Relaxed structures: Cu2FeSiSe4

One point defect at a time was put into Cu2FeSiSe4: Si vacancy; Cu-on-Fe antisite; Se vacancy (site 1 of 2). The perfect cell has 32 atoms. Its lattice was held, and the atoms relaxed.

Cu2FeSiSe4 (Fmm2), spin-polarized, relaxed in PBEsol:
{"group": "Fmm2", "cell": {"a": 7.74, "b": 7.745, "c": 10.862}, "sites": [["Cu", "8b", 0.25, 0.25, 0.2502], ["Fe", "4a", 0, 0, 0.9993], ["Se", "8c", 0, 0.2448, 0.3756], ["Se", "8d", 0.246, 0, 0.6244], ["Si", "4a", 0, 0, 0.5004]]}

A neutral Si vacancy in Cu2FeSiSe4 (Fmm2), 32-atom cell, spin-polarized, relaxed in PBEsol:
{"group": "Imm2", "cell": {"a": 7.74, "b": 15.49, "c": 10.862}, "sites": [["Cu", "8e", 0.2397, 0.1299, 0.7477], ["Cu", "8e", 0.2454, 0.3819, 0.752], ["Fe", "2a", 0, 0, 0.9996], ["Fe", "2b", 0, 0.5, 0.9914], ["Fe", "4d", 0, 0.247, 0.506], ["Se", "4c", 0.2453, 0, 0.384], ["Se", "4c", 0.2483, 0.5, 0.3698], ["Se", "4d", 0, 0.1222, 0.6182], ["Se", "4d", 0, 0.1271, 0.1267], ["Se", "4d", 0, 0.3724, 0.1269], ["Se", "4d", 0, 0.3777, 0.6209], ["Se", "8e", 0.2478, 0.2534, 0.877], ["Si", "2b", 0, 0.5, 0.4936], ["Si", "4d", 0, 0.2507, 0.002]]}

A neutral Si vacancy in Cu2FeSiSe4 (Fmm2), 32-atom cell, spin-polarized, relaxed in r2SCAN:
{"group": "Imm2", "cell": {"a": 7.857, "b": 15.719, "c": 10.902}, "sites": [["Cu", "8e", 0.2417, 0.1291, 0.7484], ["Cu", "8e", 0.2446, 0.3823, 0.7519], ["Fe", "2a", 0, 0, 0.0008], ["Fe", "2b", 0, 0.5, 0.9853], ["Fe", "4d", 0, 0.2463, 0.5032], ["Se", "4c", 0.2412, 0.5, 0.3714], ["Se", "4c", 0.2414, 0, 0.3821], ["Se", "4d", 0, 0.126, 0.623], ["Se", "4d", 0, 0.1311, 0.1269], ["Se", "4d", 0, 0.3709, 0.1259], ["Se", "4d", 0, 0.3804, 0.6196], ["Se", "8e", 0.2386, 0.253, 0.877], ["Si", "2b", 0, 0.5, 0.4936], ["Si", "4d", 0, 0.2513, 0.0036]]}

A neutral Cu-on-Fe antisite in Cu2FeSiSe4 (Fmm2), 32-atom cell, spin-polarized, relaxed in PBEsol:
{"group": "Imm2", "cell": {"a": 7.74, "b": 15.49, "c": 10.862}, "sites": [["Cu", "2a", 0, 0, 0.001], ["Cu", "8e", 0.2484, 0.3761, 0.25], ["Cu", "8e", 0.2499, 0.1263, 0.2497], ["Fe", "2b", 0, 0.5, 0.9992], ["Fe", "4d", 0, 0.2504, 0.5008], ["Se", "4c", 0.2456, 0, 0.3741], ["Se", "4c", 0.2463, 0.5, 0.3761], ["Se", "4d", 0, 0.1228, 0.625], ["Se", "4d", 0, 0.1272, 0.1253], ["Se", "4d", 0, 0.3725, 0.123], ["Se", "4d", 0, 0.3779, 0.6239], ["Se", "8e", 0.2453, 0.2492, 0.8762], ["Si", "2a", 0, 0, 0.4998], ["Si", "2b", 0, 0.5, 0.4955], ["Si", "4d", 0, 0.2479, 0.0021]]}

A neutral Cu-on-Fe antisite in Cu2FeSiSe4 (Fmm2), 32-atom cell, spin-polarized, relaxed in r2SCAN:
{"group": "Imm2", "cell": {"a": 7.857, "b": 15.719, "c": 10.902}, "sites": [["Cu", "2a", 0, 0, 0.001], ["Cu", "8e", 0.2489, 0.1259, 0.2489], ["Cu", "8e", 0.2489, 0.3767, 0.2509], ["Fe", "2b", 0, 0.5, 0.0001], ["Fe", "4d", 0, 0.2502, 0.5], ["Se", "4c", 0.2387, 0, 0.375], ["Se", "4c", 0.2423, 0.5, 0.3778], ["Se", "4d", 0, 0.1194, 0.6245], ["Se", "4d", 0, 0.129, 0.1233], ["Se", "4d", 0, 0.3692, 0.1241], ["Se", "4d", 0, 0.3809, 0.6237], ["Se", "8e", 0.2385, 0.2494, 0.8759], ["Si", "2a", 0, 0, 0.4998], ["Si", "2b", 0, 0.5, 0.4965], ["Si", "4d", 0, 0.2483, 0.0018]]}

A neutral Se vacancy (site 1 of 2) in Cu2FeSiSe4 (Fmm2), 32-atom cell, spin-polarized, relaxed in PBEsol:
31
Lattice="5.4733 -5.4733 0 -8.2133 -2.74 5.4311 -8.2133 -2.74 -5.4311" pbc="T T T"
Fe -2.769 -8.185 -5.38
Si -5.524 -5.43 -5.391
Se -1.295 -6.841 -4.017
Se -6.93 -6.628 -3.953
Se -9.586 -4.185 -4.017
Se -4.326 -4.024 -3.953
Cu -5.554 -8.191 -2.833
Cu -2.763 -5.399 -2.833
Cu -7.734 -4.968 -1.992
Cu -5.985 -3.22 -1.992
Se -4.025 -6.928 -1.496
Se -9.476 -6.795 -1.373
Se -12.335 -4.125 -1.38
Se -1.355 -4.092 -1.38
Se -4.159 -1.478 -1.373
Si -7.985 -2.968 -0.407
Fe -5.514 -5.439 -0.319
Si -8.206 -8.247 -0.013
Si -2.706 -2.747 -0.013
Fe -10.974 -5.502 0.071
Fe 0.022 -5.452 0.071
Se -1.433 -6.966 1.221
Se -6.799 -6.824 1.209
Se -4.129 -4.154 1.209
Se -9.461 -4.047 1.221
Cu -8.188 -5.485 2.635
Cu -5.469 -2.766 2.635
Cu -5.487 -8.255 2.655
Cu -2.698 -5.466 2.655
Se -4.163 -6.791 4.09
Se -6.854 -4.099 4.07

A neutral Se vacancy (site 1 of 2) in Cu2FeSiSe4 (Fmm2), 32-atom cell, spin-polarized, relaxed in r2SCAN:
31
Lattice="5.5559 -5.5559 0 -8.3354 -2.7795 5.4508 -8.3354 -2.7795 -5.4508" pbc="T T T"
Fe -2.808 -8.307 -5.436
Si -5.6 -5.514 -5.418
Se -6.987 -6.7 -3.992
Se -4.414 -4.127 -3.992
Cu -5.641 -8.309 -2.852
Cu -2.806 -5.473 -2.852
Cu -7.851 -4.993 -1.916
Cu -6.122 -3.263 -1.916
Se -4.023 -7.091 -1.523
Se -7.012 -9.683 -1.394
Se -9.571 -6.902 -1.394
Se -1.432 -4.103 -1.394
Se -4.213 -1.543 -1.394
Si -8.119 -2.996 -0.373
Fe -5.478 -5.637 -0.191
Si -8.342 -8.349 -0.039
Si -2.766 -2.773 -0.039
Fe -11.15 -5.568 0.056
Fe 0.009 -5.521 0.056
Se -1.472 -7.104 1.215
Se -6.954 -6.996 1.248
Se -4.119 -4.161 1.248
Se -9.567 -4.087 1.215
Se -9.64 -9.651 1.36
Se -1.464 -1.475 1.36
Cu -8.316 -5.555 2.648
Cu -5.559 -2.798 2.648
Cu -5.561 -8.396 2.673
Cu -2.719 -5.554 2.673
Se -4.264 -6.851 4.093
Se -6.907 -4.208 4.077
